LiLa2ZnGa2 (P-6m2)

LiLa2ZnGa2 was derived from LiGd2ZnIn2 (P-6m2; itself made from GdZnIn by substitution) by replacing Gd by La, then replacing In by Ga.

How was it computed?
PBE: plane-wave DFT (VASP), gave the structure
MACE-MPA-0: machine-learned potential, relaxed for itself

Computing times, on virtual CPUs of a shared server
Method | k-points | One run
PBE (VASP) | 9×9×5 | 2.7 min on 1 CPU
MACE-MPA-0 | n/a | under 1 s on 1 CPU
One run is the wall time to compute the 6-atom cell from scratch, at fixed geometry with those k-points, plus any analysis of its bands, orbitals and charges, which differs between methods.

A machine-learned potential finds that this structure, once disturbed, distorts and gains at least 36 meV per atom. The density of states is a broadened average over interpolated bands, and can be 20% or more from the value at the Fermi level itself.

Where are the atoms?
data_LiLa2ZnGa2
_symmetry_space_group_name_H-M 'P-6m2'
_symmetry_Int_Tables_number 187
_cell_length_a 4.594
_cell_length_b 4.594
_cell_length_c 7.928
_cell_angle_alpha 90
_cell_angle_beta 90
_cell_angle_gamma 120
loop_
_atom_site_label
_atom_site_fract_x
_atom_site_fract_y
_atom_site_fract_z
Li1 0.3333 0.6667 0
Zn1 0 0 0.5
Ga1 0 0 0
Ga2 0.3333 0.6667 0.5
La1 0.6667 0.3333 0.2508

What does the calculation predict?
Property | Method and value
Formation energy (eV/atom) | PBE gives −0.424, MACE-MPA-0 gives −0.458
Volume per atom (Å³) | PBE gives 24.15, MACE-MPA-0 gives 23.40
Bulk modulus (GPa) | MACE-MPA-0 gives 44
Density of states at E_F (states/eV per atom) | PBE gives 1.23

It has no band gap in PBE, and the states at the Fermi level are mainly La d and Ga p. PBE in the program GPAW has no result, as it didn't converge within the allowed steps.

What is known of its stability?
At 0 K, MACE-MPA-0 finds it unstable, with imaginary vibration at the zone centre (down to 58i cm⁻¹).